Relaxed structures: Cs2CuAuCl6

In Cs2CuAuCl6, every Au atom was replaced by As, Sb or Bi. Each began in the structure of Cs2CuAuCl6, and the atoms and the lattice relaxed within its symmetry.

Cs2CuAuCl6 (I4/mmm), relaxed in WC (Quantum ESPRESSO):
{"group": "I4/mmm", "cell": {"a": 7.1, "c": 10.685}, "sites": [["Au", "2b", 0, 0, 0.5], ["Cl", "4e", 0, 0, 0.2018], ["Cl", "8h", 0.2346, 0.2346, 0.5], ["Cs", "4d", 0, 0.5, 0.25], ["Cu", "2a", 0, 0, 0]]}

Cs2CuAuCl6 (I4/mmm), relaxed in GAM (VASP):
{"group": "I4/mmm", "cell": {"a": 7.469, "c": 11.098}, "sites": [["Au", "2b", 0, 0, 0.5], ["Cl", "4e", 0, 0, 0.1962], ["Cl", "8h", 0.224, 0.224, 0.5], ["Cs", "4d", 0, 0.5, 0.25], ["Cu", "2a", 0, 0, 0]]}

Cs2CuAsCl6 (Fm-3m), unstable to distortion according to a learned potential, relaxed in PBEsol (GPAW) (doubtful):
{"group": "Fm-3m", "cell": {"a": 10.015}, "sites": [["As", "4b", 0, 0, 0.5], ["Cl", "24e", 0, 0, 0.2477], ["Cs", "8c", 0.25, 0.25, 0.25], ["Cu", "4a", 0, 0, 0]]}

Cs2CuAsCl6 (started in Fm-3m), unstable to distortion according to a learned potential, relaxed in r2SCAN (VASP):
{"group": "I4/mmm", "cell": {"a": 7.168, "c": 10.146}, "sites": [["As", "2b", 0, 0, 0.5], ["Cl", "4e", 0, 0, 0.2494], ["Cl", "8h", 0.249, 0.249, 0], ["Cs", "4d", 0, 0.5, 0.25], ["Cu", "2a", 0, 0, 0]]}

Cs2CuSbCl6 (Fm-3m), unstable to distortion according to a learned potential, relaxed in PBEsol (GPAW):
{"group": "Fm-3m", "cell": {"a": 10.265}, "sites": [["Cl", "24e", 0, 0, 0.2408], ["Cs", "8c", 0.25, 0.25, 0.25], ["Cu", "4a", 0, 0, 0], ["Sb", "4b", 0, 0, 0.5]]}

Cs2CuSbCl6 (started in Fm-3m), unstable to distortion according to a learned potential, relaxed in r2SCAN (VASP):
{"group": "I4/mmm", "cell": {"a": 7.348, "c": 10.382}, "sites": [["Cl", "4e", 0, 0, 0.2422], ["Cl", "8h", 0.2425, 0.2425, 0], ["Cs", "4d", 0, 0.5, 0.25], ["Cu", "2a", 0, 0, 0], ["Sb", "2b", 0, 0, 0.5]]}

Cs2CuBiCl6 (Fm-3m), unstable to distortion according to a learned potential, relaxed in WC (Quantum ESPRESSO):
{"group": "Fm-3m", "cell": {"a": 10.365}, "sites": [["Bi", "4b", 0, 0, 0.5], ["Cl", "24e", 0, 0, 0.2377], ["Cs", "8c", 0.25, 0.25, 0.25], ["Cu", "4a", 0, 0, 0]]}

Cs2CuBiCl6 (Fm-3m), unstable to distortion according to a learned potential, relaxed in r2SCAN (VASP):
{"group": "Fm-3m", "cell": {"a": 10.489}, "sites": [["Bi", "4b", 0, 0, 0.5], ["Cl", "24e", 0, 0, 0.2397], ["Cs", "8c", 0.25, 0.25, 0.25], ["Cu", "4a", 0, 0, 0]]}

Cs2CuBiCl6 (I4/mmm), held on the lattice of Cs2CuAuCl6, relaxed in PBEsol (GPAW) (doubtful):
{"group": "I4/mmm", "cell": {"a": 7.097, "c": 10.694}, "sites": [["Bi", "2b", 0, 0, 0.5], ["Cl", "4e", 0, 0, 0.2466], ["Cl", "8h", 0.2339, 0.2339, 0], ["Cs", "4d", 0, 0.5, 0.25], ["Cu", "2a", 0, 0, 0]]}

Cs2CuBiCl6 (I4/mmm), held on the lattice of Cs2CuAuCl6, relaxed in GAM (VASP):
{"group": "I4/mmm", "cell": {"a": 7.468, "c": 11.1}, "sites": [["Bi", "2b", 0, 0, 0.5], ["Cl", "4e", 0, 0, 0.2531], ["Cl", "8h", 0.2395, 0.2395, 0], ["Cs", "4d", 0, 0.5, 0.25], ["Cu", "2a", 0, 0, 0]]}

Cs2CuBiCl6 (I4/mmm), held on the lattice of Cs2CuAuCl6, relaxed in r2SCAN (VASP):
{"group": "I4/mmm", "cell": {"a": 7.209, "c": 10.85}, "sites": [["Bi", "2b", 0, 0, 0.5], ["Cl", "4e", 0, 0, 0.2492], ["Cl", "8h", 0.235, 0.235, 0], ["Cs", "4d", 0, 0.5, 0.25], ["Cu", "2a", 0, 0, 0]]}

Cs2CuBiCl6 (I4/mmm), held on the lattice of Cs2CuAuCl6, relaxed in HSE06 (VASP):
{"group": "I4/mmm", "cell": {"a": 7.435, "c": 11.053}, "sites": [["Bi", "2b", 0, 0, 0.5], ["Cl", "4e", 0, 0, 0.2548], ["Cl", "8h", 0.2398, 0.2398, 0], ["Cs", "4d", 0, 0.5, 0.25], ["Cu", "2a", 0, 0, 0]]}
